Relaxed structures: Cd3Hg2Se5

In Cd3Hg2Se5, one Se atom in 15 (site 3 of 5) was replaced by P, Sb or Te. All runs used one cell of 30 atoms, in which the atoms and the lattice relaxed.

Cd3Hg2Se5 (Cm), relaxed in r2SCAN:
{"group": "Cm", "cell": {"a": 14.417, "b": 4.355, "c": 10.657, "beta": 119.5}, "sites": [["Cd", "2a", 0.1002, 0.5, 0.401], ["Cd", "2a", 0.2008, 0, 0.8003], ["Cd", "2a", 0.3003, 0.5, 0.1997], ["Hg", "2a", 0.0001, 0, 0.0008], ["Hg", "2a", 0.3994, 0, 0.5988], ["Se", "2a", 0.0008, 0, 0.7502], ["Se", "2a", 0.1015, 0.5, 0.1527], ["Se", "2a", 0.1985, 0, 0.5498], ["Se", "2a", 0.2986, 0.5, 0.9493], ["Se", "2a", 0.3997, 0, 0.3475]]}

Cd3Hg2Se5 (Cm), relaxed in PBEsol:
{"group": "Cm", "cell": {"a": 14.3, "b": 4.318, "c": 10.571, "beta": 119.48}, "sites": [["Cd", "2a", 0.1001, 0.5, 0.4009], ["Cd", "2a", 0.2005, 0, 0.8001], ["Cd", "2a", 0.3003, 0.5, 0.1995], ["Hg", "2a", 0.0003, 0, 0.001], ["Hg", "2a", 0.3995, 0, 0.5988], ["Se", "2a", 0.0007, 0, 0.7504], ["Se", "2a", 0.1015, 0.5, 0.1526], ["Se", "2a", 0.1987, 0, 0.5498], ["Se", "2a", 0.2987, 0.5, 0.9492], ["Se", "2a", 0.3997, 0, 0.3476]]}

Cd3Hg2Se5 (Cm), relaxed in r2SCAN+D3(BJ)-ATM:
{"group": "Cm", "cell": {"a": 14.356, "b": 4.337, "c": 10.613, "beta": 119.5}, "sites": [["Cd", "2a", 0.1002, 0.5, 0.401], ["Cd", "2a", 0.2008, 0, 0.8003], ["Cd", "2a", 0.3003, 0.5, 0.1997], ["Hg", "2a", 0.0001, 0, 0.0008], ["Hg", "2a", 0.3994, 0, 0.5987], ["Se", "2a", 0.0008, 0, 0.7502], ["Se", "2a", 0.1015, 0.5, 0.1527], ["Se", "2a", 0.1985, 0, 0.5498], ["Se", "2a", 0.2986, 0.5, 0.9493], ["Se", "2a", 0.3997, 0, 0.3474]]}

Cd3Hg2Se5 (Cm), relaxed in PBE0+SOC:
{"group": "Cm", "cell": {"a": 14.397, "b": 4.347, "c": 10.641, "beta": 119.5}, "sites": [["Cd", "2a", 0.1002, 0.5, 0.4003], ["Cd", "2a", 0.2008, 0, 0.8002], ["Cd", "2a", 0.3002, 0.5, 0.2003], ["Hg", "2a", 0.3998, 0, 0.5997], ["Hg", "2a", 0.4998, 0.5, 0.9999], ["Se", "2a", 0.0003, 0, 0.75], ["Se", "2a", 0.1003, 0.5, 0.1505], ["Se", "2a", 0.1994, 0, 0.5497], ["Se", "2a", 0.2995, 0.5, 0.95], ["Se", "2a", 0.3999, 0, 0.3493]]}

P substituting for Se (site 3 of 5) in Cd3Hg2Se5 (Cm), 1 in 15, relaxed in r2SCAN:
30
Lattice="7.1834 -6.5016 0.0035 7.1834 6.5016 0.0035 -5.2199 0 9.2556" pbc="T T T"
Hg 7.215 -2.145 0.008
Hg 7.215 2.145 0.008
Se 9.841 -2.186 0.462
Se 2.621 0 0.464
Se 9.841 2.186 0.462
Cd 10.425 0 1.84
Cd 3.284 -2.158 1.867
Cd 3.284 2.158 1.867
Se 5.899 -2.104 2.323
Se 13.052 0 2.299
Se 5.899 2.104 2.323
Hg 6.513 -4.307 3.682
Hg 6.513 4.307 3.682
Hg 6.391 0 4.026
Se 9.125 0 4.146
Se 1.968 -2.157 4.166
Se 1.968 2.157 4.166
Cd 2.621 -4.345 5.524
Cd 2.621 4.345 5.524
Cd 2.727 0 5.551
Se 5.228 -4.331 6.032
Se 5.228 4.331 6.032
P 5.168 0 6.127
Cd 5.859 -2.083 7.339
Cd 5.859 2.083 7.339
Cd -1.309 0 7.403
Se 1.301 -4.308 7.838
Se 1.305 0 7.828
Se 1.301 4.308 7.838
Hg 9.134 0 9.208

P substituting for Se (site 3 of 5) in Cd3Hg2Se5 (Cm), 1 in 15, relaxed in PBEsol:
30
Lattice="7.1242 -6.4472 0.0068 7.1242 6.4472 0.0068 -5.1725 0 9.174" pbc="T T T"
Hg 7.152 -2.129 0.008
Hg 7.152 2.129 0.008
Se 9.757 -2.167 0.462
Se 2.598 0 0.466
Se 9.757 2.167 0.462
Cd 10.342 0 1.83
Cd 3.259 -2.143 1.854
Cd 3.259 2.143 1.854
Se 5.852 -2.09 2.307
Se 12.947 0 2.286
Se 5.852 2.09 2.307
Hg 6.461 -4.275 3.659
Hg 6.461 4.275 3.659
Hg 6.349 0 3.969
Se 1.951 -2.138 4.134
Se 9.05 0 4.117
Se 1.951 2.138 4.134
Cd 2.603 -4.308 5.48
Cd 2.713 0 5.505
Cd 2.603 4.308 5.48
Se 5.187 -4.292 5.987
Se 5.187 4.292 5.987
P 5.134 0 6.066
Cd 5.813 -2.062 7.279
Cd -1.295 0 7.342
Cd 5.813 2.062 7.279
Se 1.29 -4.273 7.773
Se 1.299 0 7.76
Se 1.29 4.273 7.773
Hg 9.065 0 9.133

P substituting for Se (site 3 of 5) in Cd3Hg2Se5 (Cm), 1 in 15, relaxed in r2SCAN+D3(BJ)-ATM:
30
Lattice="7.1516 -6.4731 0.0035 7.1516 6.4731 0.0035 -5.1966 0 9.2175" pbc="T T T"
Hg 7.187 -2.135 0.008
Hg 7.187 2.135 0.008
Se 9.801 -2.18 0.461
Se 2.606 0 0.462
Se 9.801 2.18 0.461
Cd 10.378 0 1.831
Cd 3.272 -2.145 1.862
Cd 3.272 2.145 1.862
Se 5.876 -2.089 2.313
Se 12.994 0 2.289
Se 5.876 2.089 2.313
Hg 6.481 -4.286 3.665
Hg 6.481 4.286 3.665
Hg 6.363 0 4.014
Se 1.957 -2.146 4.149
Se 9.084 0 4.127
Se 1.957 2.146 4.149
Cd 2.609 -4.326 5.5
Cd 2.712 0 5.528
Cd 2.609 4.326 5.5
Se 5.204 -4.312 6.006
Se 5.204 4.312 6.006
P 5.142 0 6.107
Cd 5.834 -2.077 7.31
Cd 5.834 2.077 7.31
Cd -1.305 0 7.373
Se 1.295 -4.287 7.805
Se 1.299 0 7.795
Se 1.295 4.287 7.805
Hg 9.09 0 9.168

Sb substituting for Se (site 3 of 5) in Cd3Hg2Se5 (Cm), 1 in 15, relaxed in r2SCAN:
30
Lattice="7.2561 -6.5311 0.0066 7.2561 6.5311 0.0066 -5.2688 0 9.3169" pbc="T T T"
Se 9.948 -2.207 0.516
Se 2.621 0 0.478
Se 9.948 2.207 0.516
Cd 3.3 -2.139 1.905
Cd 10.591 0 1.851
Cd 3.3 2.139 1.905
Se 5.936 -2.124 2.28
Se -1.308 0 2.317
Se 5.936 2.124 2.28
Hg 6.553 -4.29 3.679
Hg 6.553 4.29 3.679
Hg 6.577 0 3.893
Se 1.935 -2.2 4.18
Se 9.288 0 4.157
Se 1.935 2.2 4.18
Cd 2.653 -4.365 5.555
Cd 2.512 0 5.563
Cd 2.653 4.365 5.555
Se 5.276 -4.381 6.052
Se 5.276 4.381 6.052
Sb 5.191 0 6.186
Cd 6.012 -2.283 7.516
Cd -1.36 0 7.475
Cd 6.012 2.283 7.516
Se 1.379 -4.32 7.899
Se 1.256 0 7.924
Se 1.379 4.32 7.899
Hg 2.066 -2.146 9.314
Hg 9.215 0 9.301
Hg 2.066 2.146 9.314

Sb substituting for Se (site 3 of 5) in Cd3Hg2Se5 (Cm), 1 in 15, relaxed in PBEsol:
30
Lattice="7.1946 -6.4758 0.0145 7.1946 6.4758 0.0145 -5.2138 0 9.2393" pbc="T T T"
Se 9.859 -2.186 0.522
Se 2.601 0 0.478
Se 9.859 2.186 0.522
Cd 10.502 0 1.849
Cd 3.276 -2.124 1.892
Cd 3.276 2.124 1.892
Se 5.89 -2.115 2.275
Se -1.294 0 2.296
Se 5.89 2.115 2.275
Hg 6.505 -4.268 3.671
Hg 6.505 4.268 3.671
Hg 6.529 0 3.827
Se 9.205 0 4.137
Se 1.925 -2.18 4.152
Se 1.925 2.18 4.152
Cd 2.634 -4.328 5.518
Cd 2.506 0 5.522
Cd 2.634 4.328 5.518
Se 5.235 -4.343 6.016
Se 5.235 4.343 6.016
Sb 5.166 0 6.131
Cd -1.333 0 7.417
Cd 5.966 -2.261 7.466
Cd 5.966 2.261 7.466
Se 1.372 -4.286 7.842
Se 1.372 4.286 7.842
Se 1.263 0 7.863
Hg 2.05 -2.131 9.244
Hg 9.154 0 9.237
Hg 2.05 2.131 9.244

Sb substituting for Se (site 3 of 5) in Cd3Hg2Se5 (Cm), 1 in 15, relaxed in r2SCAN+D3(BJ)-ATM:
30
Lattice="7.2232 -6.5045 0.0082 7.2232 6.5045 0.0082 -5.2428 0 9.2759" pbc="T T T"
Se 9.909 -2.201 0.518
Se 2.604 0 0.476
Se 9.909 2.201 0.518
Cd 10.544 0 1.844
Cd 3.286 -2.125 1.9
Cd 3.286 2.125 1.9
Se 5.912 -2.11 2.27
Se -1.301 0 2.309
Se 5.912 2.11 2.27
Hg 6.52 -4.269 3.662
Hg 6.52 4.269 3.662
Hg 6.548 0 3.879
Se 9.243 0 4.141
Se 1.924 -2.191 4.164
Se 1.924 2.191 4.164
Cd 2.643 -4.347 5.531
Cd 2.496 0 5.538
Cd 2.643 4.347 5.531
Se 5.253 -4.365 6.027
Se 5.253 4.365 6.027
Sb 5.165 0 6.167
Cd -1.354 0 7.445
Cd 5.988 -2.276 7.483
Cd 5.988 2.276 7.483
Se 1.376 -4.3 7.866
Se 1.252 0 7.892
Se 1.376 4.3 7.866
Hg 2.068 -2.135 9.273
Hg 9.168 0 9.26
Hg 2.068 2.135 9.273

Te substituting for Se (site 3 of 5) in Cd3Hg2Se5 (Cm), 1 in 15, relaxed in r2SCAN:
30
Lattice="7.2414 -6.5631 -0.0026 7.2414 6.5631 -0.0026 -5.2698 0 9.3144" pbc="T T T"
Hg 14.459 0 0.004
Se 9.915 -2.208 0.509
Se 2.626 0 0.48
Se 9.915 2.208 0.509
Cd 10.564 0 1.844
Cd 3.275 -2.157 1.888
Cd 3.275 2.157 1.888
Se 5.915 -2.175 2.271
Se -1.31 0 2.342
Se 5.915 2.175 2.271
Hg 6.55 -4.325 3.704
Hg 6.635 0 3.674
Hg 6.55 4.325 3.704
Se 1.95 -2.207 4.189
Se 9.27 0 4.164
Se 1.95 2.207 4.189
Cd 2.634 -4.38 5.565
Cd 2.472 0 5.564
Cd 2.634 4.38 5.565
Se 5.252 -4.406 6.061
Te 5.237 0 6.091
Se 5.252 4.406 6.061
Cd 5.959 -2.31 7.518
Cd -1.353 0 7.471
Cd 5.959 2.31 7.518
Se 1.343 -4.37 7.892
Se 1.268 0 7.924
Se 1.343 4.37 7.892
Hg 2.03 -2.191 9.278
Hg 2.03 2.191 9.278

Te substituting for Se (site 3 of 5) in Cd3Hg2Se5 (Cm), 1 in 15, relaxed in PBEsol:
30
Lattice="7.1824 -6.5074 -0.0035 7.1824 6.5074 -0.0035 -5.228 0 9.2401" pbc="T T T"
Hg 14.347 0 -0.007
Se 9.829 -2.189 0.503
Se 2.605 0 0.477
Se 9.829 2.189 0.503
Cd 10.479 0 1.828
Cd 3.252 -2.141 1.873
Cd 3.252 2.141 1.873
Se 5.869 -2.162 2.256
Se -1.297 0 2.317
Se 5.869 2.162 2.256
Hg 6.581 0 3.633
Hg 6.498 -4.3 3.679
Hg 6.498 4.3 3.679
Se 9.191 0 4.128
Se 1.935 -2.186 4.155
Se 1.935 2.186 4.155
Cd 2.61 -4.343 5.521
Cd 2.459 0 5.522
Cd 2.61 4.343 5.521
Se 5.207 -4.368 6.011
Te 5.199 0 6.038
Se 5.207 4.368 6.011
Cd -1.341 0 7.412
Cd 5.906 -2.287 7.458
Cd 5.906 2.287 7.458
Se 1.329 -4.332 7.829
Se 1.329 4.332 7.829
Se 1.259 0 7.86
Hg 2.004 -2.172 9.206
Hg 2.004 2.172 9.206

Te substituting for Se (site 3 of 5) in Cd3Hg2Se5 (Cm), 1 in 15, relaxed in r2SCAN+D3(BJ)-ATM:
30
Lattice="7.21 -6.5354 -0.0029 7.21 6.5354 -0.0029 -5.2474 0 9.2743" pbc="T T T"
Hg 14.392 0 0.004
Se 9.875 -2.2 0.509
Se 2.612 0 0.477
Se 9.875 2.2 0.509
Cd 10.52 0 1.835
Cd 3.261 -2.145 1.882
Cd 3.261 2.145 1.882
Se 5.889 -2.164 2.257
Se -1.303 0 2.336
Se 5.889 2.164 2.257
Hg 6.519 -4.302 3.687
Hg 6.605 0 3.659
Hg 6.519 4.302 3.687
Se 9.23 0 4.144
Se 1.94 -2.198 4.171
Se 1.94 2.198 4.171
Cd 2.622 -4.362 5.54
Cd 2.457 0 5.54
Cd 2.622 4.362 5.54
Se 5.229 -4.388 6.033
Se 5.229 4.388 6.033
Te 5.212 0 6.066
Cd -1.348 0 7.44
Cd 5.934 -2.301 7.486
Cd 5.934 2.301 7.486
Se 1.338 -4.351 7.857
Se 1.261 0 7.892
Se 1.338 4.351 7.857
Hg 2.026 -2.181 9.235
Hg 2.026 2.181 9.235

Te substituting for Se (site 3 of 5) in Cd3Hg2Se5 (Cm), 1 in 15, relaxed in HSE06:
30
Lattice="7.2475 -6.565 -0.0026 7.2475 6.565 -0.0026 -5.2742 0 9.3233" pbc="T T T"
Hg 14.485 0 0.002
Se 9.911 -2.207 0.502
Se 2.631 0 0.478
Se 9.911 2.207 0.502
Cd 10.568 0 1.846
Cd 3.28 -2.164 1.887
Cd 3.28 2.164 1.887
Se 5.923 -2.184 2.283
Se -1.311 0 2.336
Se 5.923 2.184 2.283
Hg 6.563 -4.342 3.71
Hg 6.641 0 3.664
Hg 6.563 4.342 3.71
Se 1.949 -2.205 4.192
Se 9.269 0 4.169
Se 1.949 2.205 4.192
Cd 2.633 -4.381 5.576
Cd 2.484 0 5.575
Cd 2.633 4.381 5.576
Se 5.258 -4.405 6.059
Te 5.25 0 6.083
Se 5.258 4.405 6.059
Cd 5.963 -2.305 7.522
Cd -1.347 0 7.472
Cd 5.963 2.305 7.522
Se 1.345 -4.371 7.911
Se 1.276 0 7.939
Se 1.345 4.371 7.911
Hg 2.018 -2.192 9.297
Hg 2.018 2.192 9.297

Te substituting for Se (site 3 of 5) in Cd3Hg2Se5 (Cm), 1 in 15, relaxed in PBE0+SOC:
30
Lattice="7.2308 -6.5498 -0.0031 7.2308 6.5498 -0.0031 -5.2628 0 9.3022" pbc="T T T"
Hg 14.452 0 0.005
Se 9.884 -2.202 0.497
Se 2.622 0 0.474
Se 9.884 2.202 0.497
Cd 10.542 0 1.84
Cd 3.271 -2.159 1.882
Cd 3.271 2.159 1.882
Se 5.912 -2.179 2.278
Se -1.305 0 2.331
Se 5.912 2.179 2.278
Hg 6.547 -4.332 3.696
Hg 6.625 0 3.651
Hg 6.547 4.332 3.696
Se 1.939 -2.2 4.183
Se 9.241 0 4.158
Se 1.939 2.2 4.183
Cd 2.624 -4.371 5.565
Cd 2.475 0 5.565
Cd 2.624 4.371 5.565
Se 5.249 -4.395 6.036
Se 5.249 4.395 6.036
Te 5.241 0 6.061
Cd 5.951 -2.3 7.502
Cd -1.342 0 7.452
Cd 5.951 2.3 7.502
Se 1.345 -4.361 7.901
Se 1.276 0 7.93
Se 1.345 4.361 7.901
Hg 2.012 -2.188 9.28
Hg 2.012 2.188 9.28
